Crystal record: Cd2SeSO8 (Pm)

This crystal was modelled from CdSO4 (Pmn21) by replacing 50% of the S by Se in an ordered pattern.

Method
VASP relaxed the cell in PBE, with PBE PAW potentials (O, S, Se, Cd), a 520 eV cutoff, Gaussian smearing of 0.02 eV. That geometry also served for the hybrid PBE0@PBE (GPAW). A copy was also relaxed with the machine-learned potential MACE-MPA-0.

Computing times, on virtual CPUs of a shared server
Method | k-points | One run
PBE (VASP) | 4×5×5 | not given
SCAN (VASP) | 4×5×5 | not given
PBE0@PBE (GPAW) | 2×3×3 | 1.9 min on 4 CPUs
MACE-MPA-0 | n/a | under 1 s on 1 CPU
One run is the wall time to compute the 12-atom cell from scratch, at fixed geometry with those k-points, plus any analysis of its bands, orbitals and charges, which differs between methods.

The PBE0@PBE k-mesh misses a band edge, which was reached by a step of 0.11 eV along the PBE bands. The formation energy's elemental references include the S8 molecule.

Properties
Property | Method and value
Band gap (eV) | PBE gives 2.24, PBE0@PBE gives 4.81
Formation energy (eV/atom) | PBE gives −1.100, MACE-MPA-0 gives −1.281
Volume per atom (Å³) | PBE gives 13.78, MACE-MPA-0 gives 13.58
Bulk modulus (GPa) | MACE-MPA-0 gives 53
Harmonic-mean electron mass (m_e) | PBE gives 0.400

In PBE the gap is indirect; the valence edge is mainly O p. Local-orbital LDA in the program CP2K disagrees on the volume per atom, giving 12.44 Å³.

Stability
At 0 K, MACE-MPA-0 finds no imaginary vibration in a supercell of 48 atoms.

Structure
The crystal is monoclinic (Pm). Its primitive cell in POSCAR format:
Cd2SeSO8
1.0
0 0 6.6114
-4.9909 0.0894 0
0.0895 -5.0121 0
O Se S Cd
8 1 1 2
Direct
0.8197 0.8077 0.6014
0.6983 0.1796 0.088
0.3017 0.1796 0.088
0.1803 0.8077 0.6014
0 0.3806 0.6454
0.5 0.6636 0.1742
0 0.7007 0.016
0.5 0.3043 0.5666
0.5 0.3385 0.2367
0 0.6684 0.7217
0.5 0.8757 0.7705
0 0.0935 0.2816